CaAgF4 (I4/mcm)

The starting structure is a calculated one, made by putting other elements into a structure from the Materials Project or the Crystallography Open Database and relaxing it with the learned potential PET-OMat.

Our DFT code relaxed the cell in r2SCAN, with our DFT code's soft PAW datasets, plane waves to 500 eV, Gaussian smearing of 0.1 eV. A copy was also relaxed with the hybrid HSE06 (our DFT code) and PBEsol (our DFT code).

Computing times, on virtual CPUs of a shared Intel Xeon server
Method | k-points | One run
r2SCAN (our DFT code) | 8×8×8 | 2 min on 1 CPU
PBEsol (our DFT code) | 8×8×8 | 94 s on 1 CPU
SCAN+rVV10 (VASP) | 8×8×8 | not given
r2SCAN+SOC (our DFT code) | 8×8×8 | 2.5 min on 2 CPUs
HSE06 (our DFT code) | 8×8×8 | 76 s on 12 CPUs
One run is the wall time to compute the 12-atom cell from scratch, at fixed geometry with those k-points, plus any analysis of its bands, orbitals and charges, which differs between methods.

HSE06 tends to make a metal's bands too wide and its moments too large, so a GGA is often nearer to measurement. The density of states is a broadened average over interpolated bands, and can be 20% or more from the value at the Fermi level itself.

The crystal is tetragonal (I4/mcm). Its primitive cell in extended XYZ format, in Å:
12
Lattice="-2.7519 2.7519 5.4325 2.7519 -2.7519 5.4325 2.7519 2.7519 -5.4325" pbc="T T T"
F 1.065 3.817 1.466
F 1.687 -1.065 3.966
F 1.687 1.065 1.466
F 1.065 1.687 3.966
F 1.687 -1.065 6.899
F 1.065 3.817 -1.466
F 1.065 1.687 6.899
F 1.687 1.065 -1.466
Ca 0 0 2.716
Ca 0 0 8.149
Ag 0 2.752 0
Ag 2.752 0 0

Property | Method and value
Formation energy (eV/atom) | r2SCAN gives −2.749, HSE06 gives −2.518, PBEsol gives −2.504
Volume per atom (Å³) | r2SCAN gives 13.71, HSE06 gives 14.00, PBEsol gives 13.63
Bulk modulus (GPa) | PBEsol gives 77
Density of states within 0.4 eV of E_F (states/eV per atom) | r2SCAN gives 0.44, HSE06 gives 0.43, PBEsol gives 0.44

It has no band gap in r2SCAN, and the states at the Fermi level are mainly Ag d and F p. It has none in HSE06 either.

The measured lattice constant a is 5.49 Å (Odenthal et al., 1971), while r2SCAN gives 5.504 Å. The measured lattice constant c is 10.86 Å (Odenthal et al., 1971), while r2SCAN gives 10.865 Å. The measured volume per atom is 13.64 Å³ (Odenthal et al., 1971), while r2SCAN gives 13.71 Å³.

At 0 K, r2SCAN finds no imaginary vibration at the zone centre.